Crystal record: Li2TiF6 (Fm-3m)

This crystal was modelled from Cs2TiF6 (Fm-3m) by replacing Cs by Li.

Structure relaxed by HSE06 in the program VASP. Relaxed separately: r2SCAN (VASP), the machine-learned potential PET-MAD-S 1.6 and SCAN (VASP).

Computing times, on virtual CPUs of a shared Intel Xeon server
Method | k-points | One run
HSE06 (VASP) | 3×3×3 | 4.8 min on 2 CPUs
r2SCAN (VASP) | 7×7×7 | 4.1 min on 1 CPU
SCAN (VASP) | 7×7×7 | 2.2 min on 2 CPUs
B3PW91 (VASP) | 4×4×4 | 3.4 min on 12 CPUs
HSE06+BSE (VASP) | 5×5×5 | 8.9 min on 16 CPUs
PET-MAD-S 1.6 | n/a | under 1 s on 1 CPU
One run is the wall time to compute the 9-atom cell from scratch, at fixed geometry with those k-points, plus any analysis of its bands, orbitals and charges, which differs between methods. Semilocal runs correct the energies, forces and stresses of HSE06 (VASP) for a coarse k-mesh, and a single run's time leaves them out. The time of a method with +BSE in its name includes its semilocal bands and screening, but not the run whose gap it borrows.

A machine-learned potential finds that this structure, once disturbed, distorts and gains at least 239 meV per atom. Optical values are for the mean permittivity over polarisations, from direct transitions, broadened by 0.1 eV or more, and lack excitons, local fields and phonons. They have a k-mesh of their own (12×12×12), which can leave them a few per cent off. For HSE06 they come from its own bands, often on a coarser mesh. The onset of absorption is not the band gap. In tests on known crystals, it was typically 23% too low in PBEsol and 8% too low in r2SCAN, but 9% too high with the hybrid HSE06. In tests on transparent crystals, the index at 589 nm was typically 11% too high in PBEsol and 6% too high in r2SCAN, and 3 or 4% off with the hybrid HSE06. The HSE06 k-mesh is coarse, which can put its gap about 0.05 eV off.

The crystal is cubic (Fm-3m). Its primitive cell in fractional coordinates:
a, b, c = 5.433, 5.433, 5.433 Å; α, β, γ = 60°, 60°, 60°
F 0.759 0.241 0.241
F 0.241 0.759 0.759
F 0.241 0.759 0.241
F 0.759 0.241 0.759
F 0.241 0.241 0.759
F 0.759 0.759 0.241
Ti 0 0 0
Li 0.25 0.25 0.25
Li 0.75 0.75 0.75

Ti has 6 F at 1.85 Å.

Property | HSE06 | r2SCAN | PET-MAD-S 1.6 | SCAN
Band gap (eV) | 7.21 | 5.46 | n/a | 5.42
Formation energy (eV/atom) | −3.101 | −3.207 | −3.229 | −3.206
Volume per atom (Å³) | 12.60 | 12.09 | 12.15 | 12.09
Onset of strong absorption (10 per μm), in eV | 7.40 | 5.66 | n/a | 5.61
Reflectance at 589 nm (%) | 3.6 | 5.1 | n/a | 5.2
Refractive index at 589 nm | 1.47 | 1.59 | n/a | 1.59

In HSE06 the gap is direct; the valence edge is mainly F p; the conduction edge is mainly Ti d. Local-orbital LDA in the program SIESTA disagrees on the volume per atom, giving 10.93 Å³. Excitons were added by the Bethe-Salpeter equation (HSE06+BSE, in VASP), on PBEsol bands moved rigidly to the gap of HSE06. In tests, such excitons' binding energies lay up to 35% above those of published calculations. The ions are held still. In a polar crystal their screening weakens the real binding, at times severalfold if it is well under 1 eV. The equation's k-mesh and limited bands can put its refractive index 5% off, or 10% near the absorption edge. HSE06's gap is often 1 to 3 eV too narrow in a wide-gap crystal, and about 1 eV in a thin film, which puts the excitons too low by as much, and an index up to 15% too high. In HSE06+BSE, the lowest direct exciton's binding energy is 3.61 eV, the lowest bright exciton's energy is 3.91 eV, the onset of strong absorption is 4.66 eV and the mean refractive index at 589 nm is 1.58. The binding energy counts from the smallest direct gap, and that exciton is dark or weak.

At 0 K, PBEsol in the program VASP finds it unstable, with imaginary vibration at the zone centre (down to 223i cm⁻¹).